Relaxed structures: TaS2

One point defect at a time was put into TaS2: S vacancy; Ta vacancy; N interstitial. The perfect cell has 24 atoms. Its lattice was held, and the atoms relaxed.

A neutral N interstitial in TaS2 (P63/mmc), 24-atom cell, relaxed in PBE+D3(BJ) (VASP):
25
Lattice="6.6008 0 0 -3.3004 5.7164 0 0 0 11.7395" pbc="T T T"
S -0.043 1.945 1.321
S 3.249 1.935 1.317
S 1.594 4.781 1.321
S -1.699 4.792 1.398
Ta 3.293 0.067 2.898
Ta 6.488 0.065 2.887
Ta 4.888 2.831 2.898
Ta 1.613 2.88 2.891
S -1.731 4.811 4.404
S 3.243 1.938 4.49
S -0.031 1.95 4.47
S 1.596 4.768 4.47
S -0.446 4.068 6.625
S 5.038 0.902 7.225
S 1.65 1.053 7.312
S 3.213 3.761 7.312
N 0.394 3.584 7.923
Ta -1.525 2.942 8.708
Ta -0.01 5.566 8.708
Ta -3.209 5.664 8.822
Ta 1.776 2.786 9.065
S 4.992 0.929 10.242
S 1.758 0.802 10.44
S 3.485 3.793 10.44
S 0.03 3.794 10.523
